Relaxed structures: ScBi2GaO6

Biaxial strain was applied to ScBi2GaO6 in the (0001) plane. Positive strain is tensile. Indices refer to the conventional cell of the ordered crystal (R-3). The atoms and the rest of the lattice relaxed, so that the only stress is the imposed one.

ScBi2GaO6 (R-3), -1% biaxial strain in the (0001) plane, relaxed in PBEsol (Quantum ESPRESSO):
{"group": "R-3", "cell": {"a": 5.617, "c": 13.633}, "sites": [["Bi", "6c", 0, 0, 0.2746], ["Ga", "3b", 0, 0, 0.5], ["O", "18f", 0.0267, 0.435, 0.2567], ["Sc", "3a", 0, 0, 0]]}

ScBi2GaO6 (R-3), -2% biaxial strain in the (0001) plane, relaxed in PBEsol (Quantum ESPRESSO):
{"group": "R-3", "cell": {"a": 5.56, "c": 13.718}, "sites": [["Bi", "6c", 0, 0, 0.2737], ["Ga", "3b", 0, 0, 0.5], ["O", "18f", 0.0252, 0.4352, 0.256], ["Sc", "3a", 0, 0, 0]]}

ScBi2GaO6 (R-3), -3% biaxial strain in the (0001) plane, relaxed in PBEsol (Quantum ESPRESSO):
{"group": "R-3", "cell": {"a": 5.504, "c": 13.81}, "sites": [["Bi", "6c", 0, 0, 0.2728], ["Ga", "3b", 0, 0, 0.5], ["O", "18f", 0.0238, 0.5881, 0.2553], ["Sc", "3a", 0, 0, 0]]}

ScBi2GaO6 (R-3), -3% biaxial strain in the (0001) plane, other dimensions held, relaxed in PBEsol (Quantum ESPRESSO):
{"group": "R-3", "cell": {"a": 5.504, "c": 13.558}, "sites": [["Bi", "6c", 0, 0, 0.2697], ["Ga", "3b", 0, 0, 0.5], ["O", "18f", 0.0229, 0.589, 0.2549], ["Sc", "3a", 0, 0, 0]]}
